Computed properties of WRh2Ga (I4/mmm)

WRh2Ga was modelled from VRh2Ga (I4/mmm) by replacing V by W.

VASP relaxed the cell in r2SCAN, with PBE PAW potentials (Ga_d, Rh_pv, W_sv), a 500 eV cutoff, Gaussian smearing of 0.1 eV. That geometry also served for TPSS (VASP). A copy was also relaxed with PBEsol (VASP) and the machine-learned potential MACE-MPA-0.

Computing times, on virtual CPUs of a shared Intel Xeon server
Method | k-points | One run
r2SCAN (VASP) | 13×13×13 | not given
r2SCAN (GPAW) | 13×13×13 | 3 min on 8 CPUs
PBEsol (VASP) | 13×13×13 | not given
TASK (VASP) | 13×13×13 | not given
TPSS (VASP) | 13×13×13 | not given
MACE-MPA-0 | n/a | under 1 s on 1 CPU
PBEsol+DMFT (w2dynamics) | 16×16×16 | not given
One run is the wall time to compute the 4-atom cell from scratch, at fixed geometry with those k-points, plus any analysis of its bands, orbitals and charges, which differs between methods. DMFT's k-points and times are for primitive cells, which can have fewer atoms, and one run covers its bands and all the iterations of its loop.

The Fermi velocity is from interpolated bands, which at times puts it 10 to 20% too low. The density of states is a broadened average over interpolated bands, and can be 20% or more from the value at the Fermi level itself.

Property | r2SCAN | PBEsol | MACE-MPA-0 | TPSS
Formation energy (eV/atom) | −0.282 | −0.284 | −0.296 | n/a
Volume per atom (Å³) | 14.27 | 14.07 | 14.49 | n/a
Bulk modulus (GPa) | n/a | n/a | 260 | n/a
Density of states at E_F (states/eV per atom) | 0.67 | 0.75 | n/a | 0.76
Mean Fermi velocity (10⁵ m/s) | 3.5 | 3.2 | n/a | 3.2

It has no band gap in r2SCAN, and the states at the Fermi level are mainly Rh d and W d. Dynamical mean-field theory (PBEsol+DMFT in w2dynamics; U = 4.5 eV and J = 0.67 eV on Rh d) describes the paramagnet at 600 K. Such results depend on U and J. The paramagnet is a Fermi liquid. It has a mass enhancement of 1.1 and no large unscreened d moment.

At 0 K, MACE-MPA-0 finds it unstable, with imaginary vibration in a supercell of 32 atoms (down to 70i cm⁻¹).

data_WRh2Ga
_symmetry_space_group_name_H-M 'I4/mmm'
_symmetry_Int_Tables_number 139
_cell_length_a 3.893
_cell_length_b 3.893
_cell_length_c 7.532
_cell_angle_alpha 90
_cell_angle_beta 90
_cell_angle_gamma 90
loop_
_atom_site_label
_atom_site_fract_x
_atom_site_fract_y
_atom_site_fract_z
W1 0 0 0
Ga1 0 0 0.5
Rh1 0 0.5 0.25